Computed properties of Ca2Ir2Ga (Immm)

The starting structure is a calculated one from the Open Quantum Materials Database.

r2SCAN: meta-GGA DFT (VASP), gave the structure
PBEsol: plane-wave DFT (VASP), relaxed for itself
PET-OMAD-S: machine-learned potential, relaxed for itself

Computing times, on virtual CPUs of a shared Intel Xeon server
Method | k-points | One run
r2SCAN (VASP) | 12×12×12 | not given
r2SCAN (GPAW) | 12×12×12 | 7.3 min on 8 CPUs
PBEsol (VASP) | 12×12×12 | not given
OFR2 (VASP) | 12×12×12 | not given
TM (VASP) | 12×12×12 | not given
PET-OMAD-S | n/a | under 1 s on 1 CPU
One run is the wall time to compute the 5-atom cell from scratch, at fixed geometry with those k-points, plus any analysis of its bands, orbitals and charges, which differs between methods.

The density of states is a broadened average over interpolated bands, and can be 20% or more from the value at the Fermi level itself.

Property | Method and value
Formation energy (eV/atom) | r2SCAN gives −0.652, PBEsol gives −0.536, PET-OMAD-S gives −0.543
Volume per atom (Å³) | r2SCAN gives 20.47, PBEsol gives 20.03, PET-OMAD-S gives 19.93
Bulk modulus (GPa) | PET-OMAD-S gives 98
Density of states at E_F (states/eV per atom) | r2SCAN gives 0.39, PBEsol gives 0.44
Highest phonon at Γ (cm⁻¹) | PBEsol gives 235, PET-OMAD-S gives 233

It has no band gap in r2SCAN, and the states at the Fermi level are mainly Ir d.

At 0 K, PBEsol finds no imaginary vibration at the zone centre.

data_Ca2Ir2Ga
_symmetry_space_group_name_H-M 'Immm'
_symmetry_Int_Tables_number 71
_cell_length_a 4.027
_cell_length_b 5.673
_cell_length_c 8.958
_cell_angle_alpha 90
_cell_angle_beta 90
_cell_angle_gamma 90
loop_
_atom_site_label
_atom_site_fract_x
_atom_site_fract_y
_atom_site_fract_z
Ca1 0 0 0.2959
Ga1 0.5 0 0
Ir1 0 0.2735 0